Hexagonal PbMgSeTe from first principles

PbMgSeTe was modelled from SnZnSeTe (P63mc; itself made from GaTe by substitution) by replacing Zn by Mg, then replacing Sn by Pb.

How was it computed?
Structure relaxed by HSE06 in the program VASP. Relaxed separately: r2SCAN (VASP) and the machine-learned potential PET-OMat-S.

Computing times, on virtual CPUs of a shared Intel Xeon server
Method | k-points | One run
HSE06 (VASP) | 4×4×1 | not given
r2SCAN (VASP) | 7×7×2 | not given
GLLB-SC (GPAW) | 7×7×2 | 58 s on 2 CPUs
r2SCAN0 (VASP) | 4×4×1 | not given
PET-OMat-S | n/a | under 1 s on 1 CPU
One run is the wall time to compute the 8-atom cell from scratch, at fixed geometry with those k-points, plus any analysis of its bands, orbitals and charges, which differs between methods. Semilocal runs correct the energies, forces and stresses of HSE06 (VASP) for a coarse k-mesh, and a single run's time leaves them out.

Spin-orbit coupling is left out of the properties listed below, though the crystal holds Pb and Te. The HSE06 k-mesh is coarse, which can put its gap about 0.05 eV off.

Where are the atoms?
The crystal is hexagonal (P63mc). Its primitive cell in fractional coordinates:
a, b, c = 4.275, 4.275, 16.328 Å; α, β, γ = 90°, 90°, 120°
Mg 0.6667 0.3333 0.8968
Mg 0.3333 0.6667 0.3968
Se 0.3333 0.6667 0.8492
Se 0.6667 0.3333 0.3492
Pb 0.3333 0.6667 0.1798
Pb 0.6667 0.3333 0.6798
Te 0.6667 0.3333 0.0742
Te 0.3333 0.6667 0.5742

What does the calculation predict?
Property | Method and value
Band gap (eV) | HSE06 gives 1.73, r2SCAN gives 1.48
Formation energy (eV/atom) | HSE06 gives −0.796, r2SCAN gives −0.842, PET-OMat-S gives −0.693
Volume per atom (Å³) | HSE06 gives 32.31, r2SCAN gives 32.35, PET-OMat-S gives 33.12
Bulk modulus (GPa) | PET-OMat-S gives 27

In HSE06 the gap is indirect. r2SCAN0 typically makes a semiconductor's gap 0.7 eV too wide. The hybrid r2SCAN0 in the program VASP disagrees on the band gap, giving 2.52 eV. GLLB-SC in the program GPAW disagrees on the band gap, giving 2.28 eV.

What is known of its stability?
At 0 K, PET-OMat-S finds no imaginary vibration in a supercell of 32 atoms.